Relaxed structures: ZnO

Biaxial strain was applied to ZnO in the (001) plane. Positive strain is tensile. The atoms and the rest of the lattice relaxed, so that the only stress is the imposed one.

ZnO (F-43m), -2% biaxial strain in the (001) plane, relaxed in PBEsol (Quantum ESPRESSO):
{"group": "I-4m2", "cell": {"a": 3.153, "c": 4.689}, "sites": [["O", "2c", 0, 0.5, 0.25], ["Zn", "2a", 0, 0, 0]]}

ZnO (F-43m), -2% biaxial strain in the (001) plane, relaxed in WC (GPAW):
{"group": "I-4m2", "cell": {"a": 3.152, "c": 4.686}, "sites": [["O", "2c", 0, 0.5, 0.25], ["Zn", "2a", 0, 0, 0]]}

ZnO (F-43m), -2% biaxial strain in the (001) plane, relaxed in r2SCAN (VASP):
{"group": "I-4m2", "cell": {"a": 3.162, "c": 4.701}, "sites": [["O", "2c", 0, 0.5, 0.25], ["Zn", "2a", 0, 0, 0]]}

ZnO (F-43m), -1% biaxial strain in the (001) plane, relaxed in PBEsol (Quantum ESPRESSO):
{"group": "I-4m2", "cell": {"a": 3.186, "c": 4.621}, "sites": [["O", "2c", 0, 0.5, 0.25], ["Zn", "2a", 0, 0, 0]]}

ZnO (F-43m), -1% biaxial strain in the (001) plane, relaxed in WC (GPAW):
{"group": "I-4m2", "cell": {"a": 3.184, "c": 4.618}, "sites": [["O", "2c", 0, 0.5, 0.25], ["Zn", "2a", 0, 0, 0]]}

ZnO (F-43m), -1% biaxial strain in the (001) plane, relaxed in r2SCAN (VASP):
{"group": "I-4m2", "cell": {"a": 3.194, "c": 4.633}, "sites": [["O", "2c", 0, 0.5, 0.25], ["Zn", "2a", 0, 0, 0]]}

ZnO (F-43m), +1% biaxial strain in the (001) plane, relaxed in PBEsol (Quantum ESPRESSO):
{"group": "I-4m2", "cell": {"a": 3.25, "c": 4.479}, "sites": [["O", "2c", 0, 0.5, 0.25], ["Zn", "2a", 0, 0, 0]]}

ZnO (F-43m), +1% biaxial strain in the (001) plane, relaxed in WC (GPAW):
{"group": "I-4m2", "cell": {"a": 3.248, "c": 4.477}, "sites": [["O", "2d", 0, 0.5, 0.75], ["Zn", "2a", 0, 0, 0]]}

ZnO (F-43m), +1% biaxial strain in the (001) plane, relaxed in r2SCAN (VASP):
{"group": "I-4m2", "cell": {"a": 3.258, "c": 4.491}, "sites": [["O", "2d", 0, 0.5, 0.75], ["Zn", "2a", 0, 0, 0]]}

ZnO (F-43m), +2% biaxial strain in the (001) plane, relaxed in PBEsol (Quantum ESPRESSO):
{"group": "I-4m2", "cell": {"a": 3.282, "c": 4.404}, "sites": [["O", "2c", 0, 0.5, 0.25], ["Zn", "2a", 0, 0, 0]]}

ZnO (F-43m), +2% biaxial strain in the (001) plane, relaxed in WC (GPAW):
{"group": "I-4m2", "cell": {"a": 3.281, "c": 4.403}, "sites": [["O", "2c", 0, 0.5, 0.25], ["Zn", "2a", 0, 0, 0]]}

ZnO (F-43m), +2% biaxial strain in the (001) plane, relaxed in r2SCAN (VASP):
{"group": "I-4m2", "cell": {"a": 3.291, "c": 4.415}, "sites": [["O", "2c", 0, 0.5, 0.25], ["Zn", "2a", 0, 0, 0]]}

ZnO (F-43m), +2% biaxial strain in the (001) plane, other dimensions held, relaxed in PBEsol (Quantum ESPRESSO):
{"group": "I-4m2", "cell": {"a": 3.282, "c": 4.551}, "sites": [["O", "2c", 0, 0.5, 0.25], ["Zn", "2a", 0, 0, 0]]}

ZnO (F-43m), +2% biaxial strain in the (001) plane, other dimensions held, relaxed in WC (GPAW):
{"group": "I-4m2", "cell": {"a": 3.281, "c": 4.549}, "sites": [["O", "2c", 0, 0.5, 0.25], ["Zn", "2a", 0, 0, 0]]}

ZnO (F-43m), +2% biaxial strain in the (001) plane, other dimensions held, relaxed in r2SCAN (VASP):
{"group": "I-4m2", "cell": {"a": 3.291, "c": 4.562}, "sites": [["O", "2c", 0, 0.5, 0.25], ["Zn", "2a", 0, 0, 0]]}
